Crystal record: Ga4Al2P5As (Cm)

The starting structure is that of GaP (P6_3mc), with 1/3 of the Ga replaced by Al and 1/6 of the P replaced by As in one ordered arrangement.

Method
We optimised the atoms and lattice with plane-wave PBEsol in VASP, keeping the symmetry. For comparison we relaxed it with the machine-learned potential SevenNet-0.

Computing times, on virtual CPUs of a shared server
Method | k-points | One run
PBEsol (VASP) | 6×6×3 | not given
rSCAN (GPAW) | 6×6×3 | 10 min on 8 CPUs
SevenNet-0 | n/a | under 1 s on 1 CPU
One run is the wall time to compute the 12-atom cell from scratch, at fixed geometry with those k-points, plus any analysis of its bands, orbitals and charges, which differs between methods.

The formation energy's elemental references include orthorhombic P. The hardness isn't simulated, but is estimated as 0.151 times the shear modulus, by Teter's empirical rule. In tests on known covalent crystals, that was typically within 20% of the measured hardness, and at times 50% off. It leaves out the hardening of real samples by alloying, dopants and other defects.

Structure
The crystal is monoclinic (Cm). Its primitive cell in extended XYZ format, in Å:
12
Lattice="0 -3.8679 0 -7.1934 1.9339 0 2.5256 0 -8.8889" pbc="T T T"
Al -1.023 0 -2.043
Al -4.123 0 -7.857
P -2.79 0 -3.596
P -6.093 -1.934 -3.105
P -4.332 -1.934 -6.52
P -0.49 -1.934 -6.032
P -4.581 0 -0.12
Ga -4.882 0 -2.475
Ga 0.75 0 -5.441
Ga -2.598 -1.934 -4.931
Ga -0.867 -1.934 -8.364
As -1.24 -1.934 -0.611

Stability
At 0 K, PBEsol finds no imaginary vibration at the zone centre.

Properties
Property | Method and value
Formation energy (eV/atom) | PBEsol gives −0.425, SevenNet-0 gives −0.478
Mean static permittivity | PBEsol gives 12.1
Bulk modulus (GPa) | PBEsol gives 83, SevenNet-0 gives 74
Vickers hardness estimate (GPa) | PBEsol gives 7.2, SevenNet-0 gives 4.7
Long-wavelength refractive index | PBEsol gives 3.17